Relaxed structures: RbCl

In RbCl, a fraction x of the Rb atoms was replaced by Cs. Every composition used one cell of 8 atoms with 4 of these sites, and the atoms and the lattice relaxed.

CsRb3Cl4 (Pm-3m), relaxed in PBEsol (VASP):
{"group": "Pm-3m", "cell": {"a": 6.652}, "sites": [["Cl", "1b", 0.5, 0.5, 0.5], ["Cl", "3d", 0, 0, 0.5], ["Cs", "1a", 0, 0, 0], ["Rb", "3c", 0, 0.5, 0.5]]}

CsRb3Cl4 (Pm-3m), relaxed in LDA (GPAW):
{"group": "Pm-3m", "cell": {"a": 6.477}, "sites": [["Cl", "1b", 0.5, 0.5, 0.5], ["Cl", "3d", 0, 0, 0.5], ["Cs", "1a", 0, 0, 0], ["Rb", "3c", 0, 0.5, 0.5]]}

CsRbCl2 (P4/mmm), relaxed in PBEsol (VASP):
{"group": "P4/mmm", "cell": {"a": 4.77, "c": 6.744}, "sites": [["Cl", "1b", 0, 0, 0.5], ["Cl", "1c", 0.5, 0.5, 0], ["Cs", "1a", 0, 0, 0], ["Rb", "1d", 0.5, 0.5, 0.5]]}

CsRbCl2 (P4/mmm), relaxed in LDA (GPAW):
{"group": "P4/mmm", "cell": {"a": 4.647, "c": 6.571}, "sites": [["Cl", "1b", 0, 0, 0.5], ["Cl", "1c", 0.5, 0.5, 0], ["Cs", "1a", 0, 0, 0], ["Rb", "1d", 0.5, 0.5, 0.5]]}

Cs3RbCl4 (Pm-3m), relaxed in PBEsol (VASP):
{"group": "Pm-3m", "cell": {"a": 6.828}, "sites": [["Cl", "1a", 0, 0, 0], ["Cl", "3c", 0, 0.5, 0.5], ["Cs", "3d", 0, 0, 0.5], ["Rb", "1b", 0.5, 0.5, 0.5]]}

Cs3RbCl4 (Pm-3m), relaxed in LDA (GPAW):
{"group": "Pm-3m", "cell": {"a": 6.655}, "sites": [["Cl", "1a", 0, 0, 0], ["Cl", "3c", 0, 0.5, 0.5], ["Cs", "3d", 0, 0, 0.5], ["Rb", "1b", 0.5, 0.5, 0.5]]}
